Crystal record: HfTiCSb (P-6m2)

This crystal was modelled from HfZrCSb (P-6m2) by replacing Zr by Ti.

Method
The geometry is from r2SCAN (our DFT code, 500 eV cutoff) under symmetry constraints. Values from the hybrid HSE06 (our DFT code) follow a separate relaxation.

Computing times, on virtual CPUs of a shared AMD EPYC server
Method | k-points | One run
r2SCAN (our DFT code) | 14×14×3 | 60 s on 1 CPU
r2SCAN-L (VASP) | 14×14×3 | not given
r2SCAN+D3(BJ)-ATM+SOC (our DFT code) | 14×14×3 | 73 s on 2 CPUs
HSE06 (our DFT code) | 11×11×3 | 34 s on 8 CPUs
HSE03+SOC (our DFT code) | 11×11×3 | 2.2 min on 16 CPUs
PBEsol+DMFT (w2dynamics) | 12×12×2 | not given
One run is the wall time to compute the 8-atom cell from scratch, at fixed geometry with those k-points, plus any analysis of its bands, orbitals and charges, which differs between methods. DMFT's k-points and times are for primitive cells, which can have fewer atoms, and one run covers its bands and all the iterations of its loop.

The formation energy's elemental references include diamond-cubic C. The resistivity is only the part that phonons cause in a perfect, ordered crystal, by the Boltzmann equation with harmonic phonons and no thermal expansion. In tests, half of 74 compounds measured 1.1 to 2 times r2SCAN's value, or 1.2 to 2.1 times PBEsol's, in part from their defects. A quarter measured more, carbides often several times as much, and a few about a third less than was computed. Spin-orbit coupling is left out, and can matter with Hf: in tests with Ta, W, Re, Ir and Pt, leaving it out put the resistivity 4 to 36% low. The mean over directions is the inverse of the mean conductivity, and is near a polycrystal's value. HSE06 tends to make a metal's bands too wide and its moments too large, so a GGA is often nearer to measurement.

Properties
Property | Method and value
Formation energy (eV/atom) | r2SCAN gives −0.815, HSE06 gives −0.803
Volume per atom (Å³) | r2SCAN gives 16.14, HSE06 gives 15.95
Resistivity from phonons at 300 K (mean over directions), in μΩ cm | r2SCAN gives 29.5

It has no band gap in r2SCAN, and the states at the Fermi level are mainly Ti d and Hf d. It has none in HSE06 or HSE03+SOC either. Dynamical mean-field theory (PBEsol+DMFT in w2dynamics; U = 3.7 eV and J = 0.57 eV on Ti d; a static U of 2 eV on Sb p) describes the paramagnet at 600 K. Such results depend on U and J, and some true Mott insulators stay metals. The paramagnet is a Fermi liquid. It has a mass enhancement of 1.1 and no large unscreened d moment.

Stability
At 0 K, r2SCAN finds no imaginary vibration in a supercell of 256 atoms.

Structure
The crystal is hexagonal (P-6m2). Its primitive cell in extended XYZ format, in Å:
8
Lattice="3.3389 0 0 -1.6694 2.8915 0 0 0 13.3776" pbc="T T T"
C 1.669 0.964 3.201
C 1.669 0.964 10.176
Ti 0 1.928 2.127
Ti 0 1.928 11.25
Sb 0 0 0
Sb 0 1.928 6.689
Hf 0 0 4.404
Hf 0 0 8.974